Crystal record: HgB2C8As8 (P-3m1)

This crystal was modelled from HgB2C8N8 (P-3m1) by replacing N by As.

How was it computed?
The geometry is from r2SCAN+D3(BJ) (our DFT code, 500 eV cutoff) under symmetry constraints. Values from the hybrid HSE06+D3(BJ) (our DFT code) follow a separate relaxation.

Computing times, on virtual CPUs of a shared AMD EPYC server
Method | k-points | One run
r2SCAN+D3(BJ) (our DFT code) | 4×4×4 | 1.7 min on 1 CPU
r2SCAN+D3(BJ) (VASP) | 4×4×4 | not given
r2SCAN (our DFT code) | 4×4×4 | 58 s on 1 CPU
HSE06+D3(BJ) (our DFT code) | 3×3×3 | 44 s on 4 CPUs
One run is the wall time to compute the 19-atom cell from scratch, at fixed geometry with those k-points, plus any analysis of its bands, orbitals and charges, which differs between methods. Semilocal runs correct the energies, forces and stresses of HSE06+D3(BJ) (our DFT code) for a coarse k-mesh, and a single run's time leaves them out.

A machine-learned potential finds that this structure, once disturbed, distorts and gains at least 159 meV per atom. Spin-orbit coupling is left out of the properties listed below, though the crystal holds Hg. The formation energy's elemental references include diamond-cubic C. HSE06+D3(BJ) (our DFT code): In tests on layered crystals, this functional made a layer's own lattice about 1% too small, and put the layers about 3% too close. The HSE06+D3(BJ) k-mesh is coarse, which can put its gap about 0.05 eV off.

Where are the atoms?
The crystal is trigonal (P-3m1). Its primitive cell in POSCAR format:
HgB2C8As8
1.0
-9.1308 0 0
4.5654 -7.9075 0
0 0 6.8326
B C As Hg
2 8 8 1
Direct
0.6667 0.3333 0.3137
0.3333 0.6667 0.6863
0.6667 0.3333 0.5466
0.3333 0.6667 0.4534
0.4733 0.2367 0.2621
0.5267 0.7633 0.7379
0.7633 0.2367 0.2621
0.2367 0.7633 0.7379
0.7633 0.5267 0.2621
0.2367 0.4733 0.7379
0.6667 0.3333 0.791
0.3333 0.6667 0.209
0.2626 0.1313 0.2897
0.7374 0.8687 0.7103
0.8687 0.1313 0.2897
0.1313 0.8687 0.7103
0.8687 0.7374 0.2897
0.1313 0.2626 0.7103
0 0 0

What does the calculation predict?
Property | r2SCAN+D3(BJ) | HSE06+D3(BJ)
Band gap (eV) | 0.40 | 0.70
Formation energy (eV/atom) | 1.320 | 1.504
Volume per atom (Å³) | 25.96 | 25.44
Highest phonon at Γ (cm⁻¹) | 1293 | 1333

In r2SCAN+D3(BJ) the gap is indirect; the valence edge is mainly As p and C p; the conduction edge is mainly C p and As p. rVV10 in our DFT code disagrees on the band gap, giving 0.11 eV. OptB86b-vdW in the program VASP disagrees on the band gap, giving 0.13 eV.

What is known of its stability?
At 0 K, r2SCAN+D3(BJ) finds it unstable, with imaginary vibration at the zone centre (down to 32i cm⁻¹). In r2SCAN+D3(BJ) it is unstable against its elements.